Computed properties of PdNb2S3Se3 (Cm)

The starting structure is that of Ta2PdS6 (C2/m), with half of the S replaced by Se and Ta replaced by Nb in one ordered arrangement.

How was it computed?
The geometry is from PBE+D3(BJ) (VASP, 450 eV cutoff) under symmetry constraints.

Computing times, on virtual CPUs of a shared server
Method | k-points | One run
PBE+D3(BJ) (VASP) | 10×10×10 | 3.4 min on 8 CPUs
One run is the wall time to compute the 9-atom cell from scratch, at fixed geometry with those k-points, plus any analysis of its bands, orbitals and charges, which differs between methods.

The density of states is a broadened average over interpolated bands, and can be 20% or more from the value at the Fermi level itself. The formation energy's elemental references include the S8 molecule. The k-mesh alone can make changes of about 3% in the density of states, so its trend here is hardly resolved.

Where are the atoms?
The crystal is monoclinic, Cm (No. 8), with a = 11.986 Å, b = 3.279 Å, c = 10.071 Å, β = 115.6°. Its sites are S 2a (0.0111, 0, 0.2376), 2a (0.3310, 0, 0.4579), 2a (0.2235, 0, 0.1300); Se 2a (0.6448, 0, 0.5372), 2a (0.0011, 0, 0.7551), 2a (0.7806, 0, 0.8832); Nb 2a (0.3195, 0, 0.7089), 2a (0.6808, 0, 0.2867); Pd 2a (0.0075, 0, 0.0034).

What does the calculation predict?
Formation energy (eV/atom): PBE+D3(BJ) gives −0.811
Volume per atom (Å³): PBE+D3(BJ) gives 19.83
Density of states at E_F (states/eV per atom): PBE+D3(BJ) gives 0.18

It has no band gap in PBE+D3(BJ).